Relaxed structures: Hf4CN3

In Hf4CN3, one N atom in 12 (site 1 of 2) was replaced by B or O. All runs used one cell of 32 atoms, in which the atoms and the lattice relaxed.

B substituting for N (site 1 of 2) in Hf4CN3 (Cmmm), 1 in 12, relaxed in PBEsol (VASP):
{"group": "Fmmm", "cell": {"a": 6.421, "b": 12.829, "c": 18.151}, "sites": [["B", "4b", 0, 0, 0.5], ["C", "8h", 0, 0.2497, 0.5], ["C", "8i", 0, 0, 0.2491], ["Hf", "8i", 0, 0, 0.1253], ["Hf", "8i", 0, 0, 0.3738], ["Hf", "16k", 0.25, 0.1236, 0.25], ["Hf", "16m", 0, 0.2499, 0.3761], ["Hf", "16o", 0.2477, 0.1259, 0], ["N", "4a", 0, 0, 0], ["N", "8c", 0, 0.25, 0.25], ["N", "32p", 0.2481, 0.1261, 0.1259]]}

O substituting for N (site 1 of 2) in Hf4CN3 (Cmmm), 1 in 12, relaxed in PBEsol (VASP):
{"group": "Fmmm", "cell": {"a": 6.397, "b": 12.788, "c": 18.094}, "sites": [["C", "8h", 0, 0.249, 0], ["C", "8i", 0, 0, 0.2502], ["Hf", "8i", 0, 0, 0.1293], ["Hf", "8i", 0, 0, 0.3737], ["Hf", "16k", 0.25, 0.1237, 0.25], ["Hf", "16m", 0, 0.2498, 0.1241], ["Hf", "16o", 0.2453, 0.1294, 0.5], ["N", "4b", 0, 0, 0.5], ["N", "8c", 0, 0.25, 0.25], ["N", "32p", 0.2492, 0.1245, 0.1247], ["O", "4a", 0, 0, 0]]}
